Computed properties of VZn3 (Cmcm)

This crystal was built from VZn3 (Pm-3m) by relaxing it anew from a structure of space group Cmcm.

Method
Our DFT code relaxed the cell in r2SCAN, with our DFT code's soft PAW datasets, plane waves to 500 eV, Gaussian smearing of 0.1 eV. That geometry also served for the hybrid HSE06 (our DFT code) and PBEsol+SOC (VASP). A copy was also relaxed with PBEsol (our DFT code).

Computing times, on virtual CPUs of a shared AMD EPYC server
Method | k-points | One run
r2SCAN (our DFT code) | 7×7×8 | 94 s on 1 CPU
r2SCAN (GPAW) | 7×7×8 | not given
PBEsol (our DFT code) | 7×7×8 | 70 s on 1 CPU
PBEsol+SOC (VASP) | 7×7×8 | not given
TM (VASP) | 7×7×8 | not given
r2SCAN+D3(BJ)-ATM (our DFT code) | 7×7×8 | 77 s on 1 CPU
HSE06 (our DFT code) | 6×6×7 | 95 s on 8 CPUs
HSEsol (our DFT code) | 6×6×7 | 80 s on 8 CPUs
PBEsol+DMFT (w2dynamics) | 8×8×8 | not given
One run is the wall time to compute the 8-atom cell from scratch, at fixed geometry with those k-points, plus any analysis of its bands, orbitals and charges, which differs between methods. DMFT's k-points and times are for primitive cells, which can have fewer atoms, and one run covers its bands and all the iterations of its loop.

A machine-learned potential finds that this structure, once disturbed, distorts and gains at least 13 meV per atom. r2SCAN tends to overstate a metal's moments. HSE06 tends to make a metal's bands too wide and its moments too large, so a GGA is often nearer to measurement. The density of states is a broadened average over interpolated bands, and can be 20% or more from the value at the Fermi level itself. The spins were started parallel, and another order may lie lower.

Structure
The crystal is orthorhombic, Cmcm (No. 63), with a = 5.421 Å, b = 9.629 Å, c = 4.277 Å. Its sites are V 4c (0, 0.065, 3/4); Zn 4c (0, 0.416, 1/4), 8g (0.247, 0.175, 1/4).

Stability
At 0 K, PBEsol finds it unstable against strain. In r2SCAN another structure, of space group Pm-3m, lies 93 meV/atom lower.

Properties
Property | r2SCAN | HSE06 | PBEsol | PBEsol+SOC
Formation energy (eV/atom) | 0.013 | n/a | 0.043 | n/a
Spin moment per atom (μB) | 0.29 | 0.36 | 0.18 | 0.19
Volume per atom (Å³) | 13.96 | n/a | 13.67 | n/a
Density of states at E_F (states/eV per atom) | 0.42 | 0.24 | 0.59 | 0.60
Highest phonon at Γ (cm⁻¹) | n/a | n/a | 263 | n/a

It has no band gap in r2SCAN, and the states at the Fermi level are mainly V d. It has none in HSE06 or HSEsol either. Dynamical mean-field theory (PBEsol+DMFT in w2dynamics; U = 4.9 eV and J = 0.64 eV on V d) describes the paramagnet at 600 K. Such results depend on U and J. The paramagnet is a metal whose quasiparticles are damped, so its mass enhancement is rough. It has a mass enhancement of 2.2 and unscreened d moments of up to 1.1 μB.